Relaxed structures: Ni3Si

In Ni3Si, one Si atom in 8 was replaced by Be, Mo or Pd. All runs used one cell of 32 atoms, in which the atoms and the lattice relaxed.

Ni3Si (Pm-3m), relaxed in HISS:
{"group": "Pm-3m", "cell": {"a": 3.442}, "sites": [["Ni", "3c", 0, 0.5, 0.5], ["Si", "1a", 0, 0, 0]]}

Be substituting for Si in Ni3Si (Pm-3m), 1 in 8, relaxed in r2SCAN:
{"group": "Pm-3m", "cell": {"a": 6.912}, "sites": [["Be", "1a", 0, 0, 0], ["Ni", "12i", 0, 0.2489, 0.2489], ["Ni", "12j", 0.2499, 0.2499, 0.5], ["Si", "1b", 0.5, 0.5, 0.5], ["Si", "3c", 0, 0.5, 0.5], ["Si", "3d", 0, 0, 0.5]]}

Be substituting for Si in Ni3Si (Pm-3m), 1 in 8, relaxed in PBEsol:
{"group": "Pm-3m", "cell": {"a": 6.905}, "sites": [["Be", "1a", 0, 0, 0], ["Ni", "12i", 0, 0.2488, 0.2488], ["Ni", "12j", 0.2499, 0.2499, 0.5], ["Si", "1b", 0.5, 0.5, 0.5], ["Si", "3c", 0, 0.5, 0.5], ["Si", "3d", 0, 0, 0.5]]}

Be substituting for Si in Ni3Si (Pm-3m), 1 in 8, relaxed in r2SCAN+rVV10:
{"group": "Pm-3m", "cell": {"a": 6.894}, "sites": [["Be", "1a", 0, 0, 0], ["Ni", "12i", 0, 0.2489, 0.2489], ["Ni", "12j", 0.2499, 0.2499, 0.5], ["Si", "1b", 0.5, 0.5, 0.5], ["Si", "3c", 0, 0.5, 0.5], ["Si", "3d", 0, 0, 0.5]]}

Be substituting for Si in Ni3Si (Pm-3m), 1 in 8, relaxed in HSE06:
{"group": "Pm-3m", "cell": {"a": 6.908}, "sites": [["Be", "1a", 0, 0, 0], ["Ni", "12i", 0, 0.2491, 0.2491], ["Ni", "12j", 0.25, 0.25, 0.5], ["Si", "1b", 0.5, 0.5, 0.5], ["Si", "3c", 0, 0.5, 0.5], ["Si", "3d", 0, 0, 0.5]]}

Be substituting for Si in Ni3Si (Pm-3m), 1 in 8, relaxed in HISS:
{"group": "Pm-3m", "cell": {"a": 6.872}, "sites": [["Be", "1a", 0, 0, 0], ["Ni", "12i", 0, 0.2495, 0.2495], ["Ni", "12j", 0.25, 0.25, 0.5], ["Si", "1b", 0.5, 0.5, 0.5], ["Si", "3c", 0, 0.5, 0.5], ["Si", "3d", 0, 0, 0.5]]}

Mo substituting for Si in Ni3Si (Pm-3m), 1 in 8, relaxed in r2SCAN:
{"group": "Pm-3m", "cell": {"a": 6.964}, "sites": [["Mo", "1a", 0, 0, 0], ["Ni", "12i", 0, 0.2523, 0.2523], ["Ni", "12j", 0.2511, 0.2511, 0.5], ["Si", "1b", 0.5, 0.5, 0.5], ["Si", "3c", 0, 0.5, 0.5], ["Si", "3d", 0, 0, 0.5]]}

Mo substituting for Si in Ni3Si (Pm-3m), 1 in 8, relaxed in PBEsol:
{"group": "Pm-3m", "cell": {"a": 6.955}, "sites": [["Mo", "1a", 0, 0, 0], ["Ni", "12i", 0, 0.2519, 0.2519], ["Ni", "12j", 0.251, 0.251, 0.5], ["Si", "1b", 0.5, 0.5, 0.5], ["Si", "3c", 0, 0.5, 0.5], ["Si", "3d", 0, 0, 0.5]]}

Mo substituting for Si in Ni3Si (Pm-3m), 1 in 8, relaxed in r2SCAN+rVV10:
{"group": "Pm-3m", "cell": {"a": 6.946}, "sites": [["Mo", "1a", 0, 0, 0], ["Ni", "12i", 0, 0.2523, 0.2523], ["Ni", "12j", 0.2511, 0.2511, 0.5], ["Si", "1b", 0.5, 0.5, 0.5], ["Si", "3c", 0, 0.5, 0.5], ["Si", "3d", 0, 0, 0.5]]}

Mo substituting for Si in Ni3Si (Pm-3m), 1 in 8, relaxed in HSE06:
{"group": "Pm-3m", "cell": {"a": 6.956}, "sites": [["Mo", "1a", 0, 0, 0], ["Ni", "12i", 0, 0.2518, 0.2518], ["Ni", "12j", 0.251, 0.251, 0.5], ["Si", "1b", 0.5, 0.5, 0.5], ["Si", "3c", 0, 0.5, 0.5], ["Si", "3d", 0, 0, 0.5]]}

Mo substituting for Si in Ni3Si (Pm-3m), 1 in 8, relaxed in HISS:
{"group": "Pm-3m", "cell": {"a": 6.917}, "sites": [["Mo", "1a", 0, 0, 0], ["Ni", "12i", 0, 0.2519, 0.2519], ["Ni", "12j", 0.251, 0.251, 0.5], ["Si", "1b", 0.5, 0.5, 0.5], ["Si", "3c", 0, 0.5, 0.5], ["Si", "3d", 0, 0, 0.5]]}

Pd substituting for Si in Ni3Si (Pm-3m), 1 in 8, spin-polarized, relaxed in r2SCAN:
{"group": "Pm-3m", "cell": {"a": 6.969}, "sites": [["Ni", "12i", 0, 0.2568, 0.2568], ["Ni", "12j", 0.2519, 0.2519, 0.5], ["Pd", "1a", 0, 0, 0], ["Si", "1b", 0.5, 0.5, 0.5], ["Si", "3c", 0, 0.5, 0.5], ["Si", "3d", 0, 0, 0.5]]}

Pd substituting for Si in Ni3Si (Pm-3m), 1 in 8, spin-polarized, relaxed in PBEsol:
{"group": "Pm-3m", "cell": {"a": 6.957}, "sites": [["Ni", "12i", 0, 0.2561, 0.2561], ["Ni", "12j", 0.2517, 0.2517, 0.5], ["Pd", "1a", 0, 0, 0], ["Si", "1b", 0.5, 0.5, 0.5], ["Si", "3c", 0, 0.5, 0.5], ["Si", "3d", 0, 0, 0.5]]}

Pd substituting for Si in Ni3Si (Pm-3m), 1 in 8, spin-polarized, relaxed in r2SCAN+rVV10:
{"group": "Pm-3m", "cell": {"a": 6.95}, "sites": [["Ni", "12i", 0, 0.2566, 0.2566], ["Ni", "12j", 0.2518, 0.2518, 0.5], ["Pd", "1a", 0, 0, 0], ["Si", "1b", 0.5, 0.5, 0.5], ["Si", "3c", 0, 0.5, 0.5], ["Si", "3d", 0, 0, 0.5]]}

Pd substituting for Si in Ni3Si (Pm-3m), 1 in 8, spin-polarized, relaxed in HSE06 (doubtful):
{"group": "Pm-3m", "cell": {"a": 6.992}, "sites": [["Ni", "12i", 0, 0.2577, 0.2577], ["Ni", "12j", 0.2516, 0.2516, 0.5], ["Pd", "1a", 0, 0, 0], ["Si", "1b", 0.5, 0.5, 0.5], ["Si", "3c", 0, 0.5, 0.5], ["Si", "3d", 0, 0, 0.5]]}

Pd substituting for Si in Ni3Si (Pm-3m), 1 in 8, spin-polarized, relaxed in HISS (doubtful):
{"group": "Pm-3m", "cell": {"a": 6.969}, "sites": [["Ni", "12i", 0, 0.2582, 0.2582], ["Ni", "12j", 0.2514, 0.2514, 0.5], ["Pd", "1a", 0, 0, 0], ["Si", "1b", 0.5, 0.5, 0.5], ["Si", "3c", 0, 0.5, 0.5], ["Si", "3d", 0, 0, 0.5]]}
